Relaxed structures: Mg3Cd3S3Te2Se

Films of Mg3Cd3S3Te2Se with (10-10) faces were cut to different thicknesses. Each has the bulk's composition, and bare surfaces. Indices refer to the conventional cell of the ordered crystal (P31m). On the hexagonal axes of the simpler crystal in which Se and Te aren't told apart, (10-10) is of the type {11-20}. The in-plane lattice was held at the bulk's, and all atoms relaxed.

The (10-10) surface of Mg3Cd3S3Te2Se (P31m), 6.5 Å film, relaxed in PBE (GPAW):
12
Lattice="7.5012 0 0 0 7.0137 0 0 0 17.3385" pbc="T T F"
Te 1.457 6.155 6.201
S 6.144 2.53 6.528
Mg 6.533 0.205 6.904
Cd 0.854 3.582 6.951
S 2.466 2.504 8.669
Cd 4.966 3.297 8.669
Se 5.039 6.082 8.669
Mg 2.561 7.009 8.669
Mg 6.533 0.205 10.435
Cd 0.854 3.582 10.388
S 6.144 2.53 10.81
Te 1.457 6.155 11.137

The (10-10) surface of Mg3Cd3S3Te2Se (P31m), 13.0 Å film, relaxed in PBE (GPAW):
24
Lattice="7.5012 0 0 0 7.0137 0 0 0 23.8462" pbc="T T F"
Te 1.436 6.188 6.056
S 6.236 2.582 6.666
Mg 6.632 0.263 7.047
Cd 0.911 3.705 7.109
Mg 2.606 0.081 8.427
Se 4.999 6.124 8.648
S 2.513 2.543 8.74
Cd 4.969 3.396 8.693
Te 1.217 6.102 10.69
Mg 6.096 0.057 10.8
S 6.194 2.52 10.838
Cd 1.199 3.261 10.886
Mg 2.346 0.057 13.046
S 2.443 2.52 13.008
Cd 4.95 3.261 12.96
Te 4.967 6.102 13.156
S 6.264 2.543 15.106
Cd 1.218 3.396 15.153
Se 1.248 6.124 15.198
Mg 6.356 0.081 15.419
Cd 4.662 3.705 16.737
Mg 2.881 0.263 16.799
S 2.485 2.582 17.18
Te 5.187 6.188 17.79

The (10-10) surface of Mg3Cd3S3Te2Se (P31m), 19.5 Å film, relaxed in PBE (GPAW):
36
Lattice="7.5012 0 0 0 7.0137 0 0 0 30.3539" pbc="T T F"
Te 1.479 6.213 6.054
S 6.276 2.624 6.697
Mg 6.663 0.294 7.002
Cd 0.953 3.745 7.146
Mg 2.63 0.116 8.433
Se 5.023 6.149 8.582
Cd 5.001 3.422 8.729
S 2.54 2.574 8.788
Mg 6.128 0.09 10.715
Te 1.243 6.131 10.693
S 6.207 2.546 10.884
Cd 1.21 3.292 10.931
Cd 4.95 3.261 13.035
Te 4.941 6.091 12.996
Mg 2.353 0.074 13.077
S 2.435 2.535 13.08
Mg 6.326 0.078 15.177
S 6.243 2.534 15.177
Cd 1.185 3.424 15.177
Se 1.202 6.118 15.177
Mg 2.353 0.074 17.277
S 2.435 2.535 17.274
Cd 4.95 3.261 17.319
Te 4.941 6.091 17.358
Cd 1.21 3.292 19.423
S 6.207 2.546 19.47
Mg 6.128 0.09 19.639
Te 1.243 6.131 19.661
S 2.54 2.574 21.566
Cd 5.001 3.422 21.625
Se 5.023 6.149 21.772
Mg 2.63 0.116 21.921
Cd 0.953 3.745 23.207
Mg 6.663 0.294 23.352
S 6.276 2.624 23.657
Te 1.479 6.213 24.3
